Computed properties of Cd6TeSe5 (P1)

This crystal was derived from CdTe (P3121) by replacing 83.3% of the Te by Se in an ordered pattern.

How was it computed?
Our DFT code relaxed the cell in PBEsol, with our DFT code's soft PAW datasets, plane waves to 420 eV, Gaussian smearing of 0.1 eV. A copy was also relaxed with the machine-learned potential MACE-MPA-0.

Computing times, on virtual CPUs of a shared AMD EPYC server
Method | k-points | One run
PBEsol (our DFT code) | 7×7×7 | 4.9 min on 4 CPUs
r2SCAN (VASP) | 7×7×7 | not given
HSE06 (our DFT code) | 7×7×7 | 6 min on 16 CPUs
HSE03 (our DFT code) | 7×7×7 | 5 min on 16 CPUs
MACE-MPA-0 | n/a | under 1 s on 1 CPU
One run is the wall time to compute the 12-atom cell from scratch, at fixed geometry with those k-points, plus any analysis of its bands, orbitals and charges, which differs between methods.

The relaxed crystal lies within 0.1 Å of the higher symmetry C2. In a test of crystals so near a higher symmetry, about one in twenty had stopped over 1 meV per atom short of its minimum. The density of states is a broadened average over interpolated bands, and can be 20% or more from the value at the Fermi level itself.

Where are the atoms?
data_Cd6TeSe5
_symmetry_space_group_name_H-M 'P1'
_symmetry_Int_Tables_number 1
_cell_length_a 4.28
_cell_length_b 7.345
_cell_length_c 10.703
_cell_angle_alpha 109.88
_cell_angle_beta 101.25
_cell_angle_gamma 90.84
loop_
_atom_site_label
_atom_site_fract_x
_atom_site_fract_y
_atom_site_fract_z
Cd1 0.3114 0.8376 0.6605
Cd2 0.8602 0.323 0.6606
Cd3 0.9127 0.9131 0.3315
Cd4 0.4154 0.4151 0.3351
Cd5 0.7453 0.2504 0.9954
Cd6 0.2556 0.7613 0.017
Se1 0.0783 0.5797 0.1708
Se2 0.5973 0.0913 0.1709
Se3 0.1654 0.1652 0.8332
Te1 0.6649 0.6649 0.8334
Se4 0.4963 0.9992 0.4953
Se5 0.9973 0.4992 0.4962

What does the calculation predict?
Formation energy (eV/atom): PBEsol gives −0.448, MACE-MPA-0 gives −0.491
Volume per atom (Å³): PBEsol gives 25.76, MACE-MPA-0 gives 27.52
Density of states within 0.4 eV of E_F (states/eV per atom): PBEsol gives 0.07

It has no band gap in PBEsol, and the states at the Fermi level are mainly Se p and Te p. r2SCAN in the program VASP disagrees on the band gap, giving 0.45 eV.

What is known of its stability?
At 0 K, MACE-MPA-0 finds a vibration that is very soft or unstable. Its PBEsol energy of mixing from CdTe and CdSe in the P3121 structure is +8 meV/atom.